Relaxed structures: CrSiTe3

In CrSiTe3, one Cr atom in 6 was replaced by Fe, Ag or Sb. All runs used one cell of 30 atoms, in which the atoms and the lattice relaxed.

Fe substituting for Cr in CrSiTe3 (R-3), 1 in 6, spin-polarized, relaxed in rev-vdW-DF2 (VASP):
30
Lattice="-6.8002 0 0 -3.4001 -5.8891 0 0 0 20.2276" pbc="T T T"
Cr -6.8 -3.926 0.013
Cr -3.4 -1.963 0.058
Si 0 0 1.19
Te -5.886 -5.871 1.752
Te -8.942 -3.745 1.752
Te -5.573 -2.162 1.752
Te -4.289 -4.003 5.102
Te -1.189 -1.713 5.102
Te -4.722 -0.174 5.102
Si -6.8 -3.926 5.596
Cr -3.4 -1.963 6.705
Fe 0 0 6.77
Si -6.8 -3.926 7.889
Te -2.517 -3.961 8.367
Te -5.572 -1.729 8.367
Te -2.111 -0.199 8.367
Te -8.02 -5.693 11.736
Te -4.66 -4.099 11.736
Te -7.72 -1.986 11.736
Si -3.4 -1.963 12.311
Cr 0 0 13.427
Cr -6.8 -3.926 13.478
Si -3.4 -1.963 14.598
Te -5.541 -5.713 15.168
Te -8.977 -4.123 15.168
Te -5.882 -1.942 15.168
Te -4.623 -3.733 18.549
Te -1.256 -2.137 18.549
Te -4.321 -0.019 18.549
Si 0 0 19.129

Ag substituting for Cr in CrSiTe3 (R-3), 1 in 6, spin-polarized, relaxed in rev-vdW-DF2 (VASP):
30
Lattice="-6.8337 0 0 -3.4168 -5.9181 0 0 0 20.3752" pbc="T T T"
Cr -3.417 -1.973 0.002
Si 0 0 1.119
Te -5.906 -5.896 1.683
Te -8.987 -3.773 1.683
Te -5.608 -2.167 1.683
Te -4.368 -3.862 5.016
Te -1.305 -1.852 5.016
Te -4.577 -0.204 5.016
Si -6.834 -3.945 5.645
Cr -3.417 -1.973 6.776
Ag 0 0 6.84
Si -6.834 -3.945 7.967
Te -2.462 -3.809 8.589
Te -5.485 -1.881 8.589
Te -2.304 -0.228 8.589
Te -8.059 -5.725 11.89
Te -4.68 -4.117 11.89
Te -7.762 -1.994 11.89
Si -3.417 -1.973 12.453
Cr -6.834 -3.945 13.62
Cr 0 0 13.573
Si -3.417 -1.973 14.74
Te -5.574 -5.745 15.3
Te -9.022 -4.137 15.3
Te -5.905 -1.955 15.3
Te -4.642 -3.751 18.644
Te -1.264 -2.144 18.644
Te -4.345 -0.022 18.644
Si 0 0 19.206
Cr -6.834 -3.945 20.322

Sb substituting for Cr in CrSiTe3 (R-3), 1 in 6, spin-polarized, relaxed in rev-vdW-DF2 (VASP):
30
Lattice="-6.8818 0 0 -3.4409 -5.9598 0 0 0 20.5906" pbc="T T T"
Si 0 0 1.067
Te -5.935 -5.94 1.625
Te -9.059 -3.81 1.625
Te -5.652 -2.169 1.625
Te -4.454 -3.794 5.007
Te -1.369 -1.96 5.007
Te -4.5 -0.205 5.007
Si -6.882 -3.973 5.73
Cr -3.441 -1.987 6.867
Sb 0 0 6.897
Si -6.882 -3.973 8.025
Te -2.42 -3.755 8.754
Te -5.483 -1.986 8.754
Te -2.42 -0.218 8.754
Te -8.124 -5.775 12.087
Te -4.7 -4.148 12.087
Te -7.822 -1.996 12.087
Si -3.441 -1.987 12.635
Cr -6.882 -3.973 13.797
Cr 0 0 13.77
Si -3.441 -1.987 14.923
Te -5.622 -5.79 15.477
Te -9.085 -4.156 15.477
Te -5.938 -1.973 15.477
Te -4.675 -3.785 18.826
Te -1.267 -2.156 18.826
Te -4.381 -0.019 18.826
Si 0 0 19.372
Cr -6.882 -3.973 20.498
Cr -3.441 -1.987 20.544
